Ta2BeNb3 (R-3m)

This crystal was derived from TaV2 (Fd-3m) by replacing 75% of the V by Nb in an ordered pattern, then replacing V by Be.

How was it computed?
Structure relaxed by r2SCAN in our DFT code. Relaxed separately: the hybrid HSE06 (our DFT code), PBEsol (our DFT code) and the machine-learned potential PET-OMat-S.

Computing times, on virtual CPUs of a shared AMD EPYC server
Method | k-points | One run
r2SCAN (our DFT code) | 8×8×8 | 50 s on 1 CPU
PBEsol (our DFT code) | 8×8×8 | 31 s on 1 CPU
LAK (VASP) | 8×8×8 | not given
mBEEF (VASP) | 8×8×8 | not given
HSE06 (our DFT code) | 7×7×7 | 49 s on 4 CPUs
PET-OMat-S | n/a | under 1 s on 1 CPU
PBEsol+DMFT (w2dynamics) | 10×10×10 | not given
One run is the wall time to compute the 6-atom cell from scratch, at fixed geometry with those k-points, plus any analysis of its bands, orbitals and charges, which differs between methods. DMFT's k-points and times are for primitive cells, which can have fewer atoms, and one run covers its bands and all the iterations of its loop.

HSE06 tends to make a metal's bands too wide and its moments too large, so a GGA is often nearer to measurement. The density of states is a broadened average over interpolated bands, and can be 20% or more from the value at the Fermi level itself.

Where are the atoms?
The crystal is trigonal (R-3m). Its primitive cell in extended XYZ format, in Å:
6
Lattice="0.0308 3.7166 3.7166 3.7166 0.0308 3.7166 3.7166 3.7166 0.0308" pbc="T T T"
Be 0.933 0.933 0.933
Nb 0.948 2.791 2.791
Nb 2.791 2.791 0.948
Nb 2.791 0.948 2.791
Ta 5.638 5.638 5.638
Ta 3.692 3.692 3.692

What is known of its stability?
At 0 K, r2SCAN finds it unstable, with imaginary vibration at the zone centre (down to 31i cm⁻¹), though PBEsol finds no imaginary vibration at the zone centre. In r2SCAN it is unstable against its elements.

What does the calculation predict?
Property | r2SCAN | HSE06 | PBEsol | PET-OMat-S
Formation energy (eV/atom) | 0.151 | 0.118 | 0.156 | 0.170
Volume per atom (Å³) | 16.90 | 16.80 | 16.52 | 17.13
Bulk modulus (GPa) | n/a | 181 | 181 | 163
Density of states at E_F (states/eV per atom) | 0.85 | 0.60 | 0.91 | n/a
Shear modulus (GPa) | n/a | n/a | 53 | 43
Debye temperature from elasticity (K) | n/a | n/a | 292 | 264
Highest phonon at Γ (cm⁻¹) | 597 | 604 | 600 | 594

It has no band gap in r2SCAN, and the states at the Fermi level are mainly Nb d and Ta d. It has none in HSE06 either. Dynamical mean-field theory (PBEsol+DMFT in w2dynamics; U = 3 eV and J = 0.48 eV on Nb d) describes the paramagnet at 600 K. Such results depend on U and J. The paramagnet is a Fermi liquid. It has a mass enhancement of 1.1 and no large unscreened d moment.